Relaxed structures: Ta4WMoRu2

In Ta4WMoRu2, every Ru atom was replaced by Cu, Ag or Pt. Each began in the structure of Ta4WMoRu2, and the atoms and the lattice relaxed within its symmetry.

Ta4WMoRu2 (Amm2), relaxed in PBEsol:
{"group": "Amm2", "cell": {"a": 3.167, "b": 6.346, "c": 12.672}, "sites": [["Mo", "2a", 0, 0, 0.7514], ["Ru", "2a", 0, 0, 0.0017], ["Ru", "2a", 0, 0, 0.2485], ["Ta", "4e", 0.5, 0.2475, 0.6253], ["Ta", "4e", 0.5, 0.2492, 0.8745], ["W", "2a", 0, 0, 0.4986]]}

Ta4WMoCu2 (Amm2), relaxed in PBEsol:
{"group": "Amm2", "cell": {"a": 3.253, "b": 6.037, "c": 12.732}, "sites": [["Cu", "2a", 0, 0, 0.2533], ["Cu", "2a", 0, 0, 0.9968], ["Mo", "2a", 0, 0, 0.7505], ["Ta", "4e", 0.5, 0.247, 0.1253], ["Ta", "4e", 0.5, 0.2492, 0.8747], ["W", "2a", 0, 0, 0.4993]]}

Ta4WMoAg2 (Amm2), relaxed in PBEsol:
{"group": "Amm2", "cell": {"a": 3.276, "b": 6.455, "c": 12.763}, "sites": [["Ag", "2a", 0, 0, 0.0062], ["Ag", "2a", 0, 0, 0.244], ["Mo", "2a", 0, 0, 0.7529], ["Ta", "4e", 0.5, 0.2253, 0.6253], ["Ta", "4e", 0.5, 0.2492, 0.8749], ["W", "2a", 0, 0, 0.4965]]}

Ta4WMoPt2 (Amm2), unstable to distortion according to a learned potential, relaxed in PBEsol:
{"group": "Amm2", "cell": {"a": 3.266, "b": 6.145, "c": 13.132}, "sites": [["Mo", "2a", 0, 0, 0.7493], ["Pt", "2a", 0, 0, 0.2595], ["Pt", "2a", 0, 0, 0.9901], ["Ta", "4e", 0.5, 0.2492, 0.6253], ["Ta", "4e", 0.5, 0.2497, 0.8747], ["W", "2a", 0, 0, 0.501]]}

Ta4WMoAg2 (Amm2), held on the lattice of Ta4WMoRu2, relaxed in r2SCAN:
{"group": "Amm2", "cell": {"a": 3.184, "b": 6.382, "c": 12.745}, "sites": [["Ag", "2a", 0, 0, 0.0064], ["Ag", "2a", 0, 0, 0.2442], ["Mo", "2a", 0, 0, 0.7525], ["Ta", "4e", 0.5, 0.2272, 0.6254], ["Ta", "4e", 0.5, 0.2487, 0.8748], ["W", "2a", 0, 0, 0.4966]]}

Ta4WMoAg2 (Amm2), held on the lattice of Ta4WMoRu2, relaxed in PBEsol:
{"group": "Amm2", "cell": {"a": 3.167, "b": 6.346, "c": 12.672}, "sites": [["Ag", "2a", 0, 0, 0.0062], ["Ag", "2a", 0, 0, 0.2445], ["Mo", "2a", 0, 0, 0.7527], ["Ta", "4e", 0.5, 0.2277, 0.6254], ["Ta", "4e", 0.5, 0.2485, 0.8747], ["W", "2a", 0, 0, 0.4964]]}
